Relaxed structures: ZnAl2Se4

In ZnAl2Se4, one Al atom in 10 was replaced by Mg or Sn. All runs used one cell of 35 atoms, in which the atoms and the lattice relaxed.

ZnAl2Se4 (I-42m), relaxed in GAM (VASP):
{"group": "I-42m", "cell": {"a": 5.553, "c": 11.652}, "sites": [["Al", "4d", 0, 0.5, 0.25], ["Se", "8i", 0.2377, 0.2377, 0.3746], ["Zn", "2a", 0, 0, 0]]}

Mg substituting for Al in ZnAl2Se4 (I-42m), 1 in 10, relaxed in r2SCAN (VASP):
{"group": "I-4", "cell": {"a": 12.205, "c": 11.377}, "sites": [["Al", "2b", 0, 0, 0.5], ["Al", "8g", 0.0991, 0.6976, 0.995], ["Al", "8g", 0.1024, 0.7007, 0.4991], ["Mg", "2a", 0, 0, 0], ["Se", "8g", 0.0436, 0.8382, 0.8651], ["Se", "8g", 0.0474, 0.3573, 0.1268], ["Se", "8g", 0.048, 0.3412, 0.6272], ["Se", "8g", 0.0558, 0.8523, 0.3725], ["Se", "8g", 0.2422, 0.2435, 0.8762], ["Zn", "2d", 0, 0.5, 0.75], ["Zn", "8g", 0.1037, 0.1999, 0.2496]]}

Mg substituting for Al in ZnAl2Se4 (I-42m), 1 in 10, relaxed in PBEsol (VASP):
{"group": "I-4", "cell": {"a": 12.13, "c": 11.219}, "sites": [["Al", "2b", 0, 0, 0.5], ["Al", "8g", 0.0983, 0.6977, 0.9952], ["Al", "8g", 0.1026, 0.7009, 0.4989], ["Mg", "2a", 0, 0, 0], ["Se", "8g", 0.0397, 0.8372, 0.8612], ["Se", "8g", 0.0468, 0.3604, 0.1308], ["Se", "8g", 0.0492, 0.3381, 0.6306], ["Se", "8g", 0.0589, 0.8536, 0.3686], ["Se", "8g", 0.2387, 0.2421, 0.8728], ["Zn", "2d", 0, 0.5, 0.75], ["Zn", "8g", 0.104, 0.1998, 0.25]]}

Mg substituting for Al in ZnAl2Se4 (I-42m), 1 in 10, relaxed in GAM (VASP):
{"group": "I-4", "cell": {"a": 12.447, "c": 11.747}, "sites": [["Al", "2b", 0, 0, 0.5], ["Al", "8g", 0.0996, 0.6974, 0.9945], ["Al", "8g", 0.1021, 0.7003, 0.4989], ["Mg", "2a", 0, 0, 0], ["Se", "8g", 0.045, 0.8379, 0.8684], ["Se", "8g", 0.0474, 0.3565, 0.1234], ["Se", "8g", 0.0476, 0.3418, 0.6244], ["Se", "8g", 0.0552, 0.852, 0.3756], ["Se", "8g", 0.2429, 0.244, 0.8798], ["Zn", "2d", 0, 0.5, 0.75], ["Zn", "8g", 0.1047, 0.1993, 0.2501]]}

Sn substituting for Al in ZnAl2Se4 (I-42m), 1 in 10, spin-polarized, relaxed in r2SCAN (VASP):
{"group": "I-4", "cell": {"a": 12.303, "c": 11.353}, "sites": [["Al", "2b", 0, 0, 0.5], ["Al", "8g", 0.0994, 0.6935, 0.9956], ["Al", "8g", 0.1042, 0.7015, 0.4979], ["Se", "8g", 0.0451, 0.8294, 0.8565], ["Se", "8g", 0.0452, 0.342, 0.6262], ["Se", "8g", 0.0481, 0.3558, 0.1266], ["Se", "8g", 0.0559, 0.8528, 0.3725], ["Se", "8g", 0.2422, 0.7569, 0.1222], ["Sn", "2a", 0, 0, 0], ["Zn", "2d", 0, 0.5, 0.75], ["Zn", "8g", 0.1029, 0.2028, 0.2533]]}

Sn substituting for Al in ZnAl2Se4 (I-42m), 1 in 10, spin-polarized, relaxed in PBEsol (VASP):
{"group": "I-4", "cell": {"a": 12.221, "c": 11.221}, "sites": [["Al", "2b", 0, 0, 0.5], ["Al", "8g", 0.0991, 0.6938, 0.9955], ["Al", "8g", 0.1042, 0.7015, 0.498], ["Se", "8g", 0.0418, 0.8292, 0.8532], ["Se", "8g", 0.0464, 0.3389, 0.6299], ["Se", "8g", 0.0473, 0.3591, 0.13], ["Se", "8g", 0.0586, 0.8538, 0.369], ["Se", "8g", 0.24, 0.2411, 0.8745], ["Sn", "2a", 0, 0, 0], ["Zn", "2d", 0, 0.5, 0.75], ["Zn", "8g", 0.103, 0.2027, 0.2531]]}

Sn substituting for Al in ZnAl2Se4 (I-42m), 1 in 10, spin-polarized, relaxed in GAM (VASP):
{"group": "I-4", "cell": {"a": 12.555, "c": 11.705}, "sites": [["Al", "2b", 0, 0, 0.5], ["Al", "8g", 0.0999, 0.6926, 0.9951], ["Al", "8g", 0.1042, 0.7015, 0.4977], ["Se", "8g", 0.0443, 0.3423, 0.6237], ["Se", "8g", 0.0461, 0.8285, 0.8595], ["Se", "8g", 0.0484, 0.3554, 0.1234], ["Se", "8g", 0.0552, 0.8527, 0.3753], ["Se", "8g", 0.2423, 0.7556, 0.1188], ["Sn", "2a", 0, 0, 0], ["Zn", "2d", 0, 0.5, 0.75], ["Zn", "8g", 0.1033, 0.203, 0.2531]]}
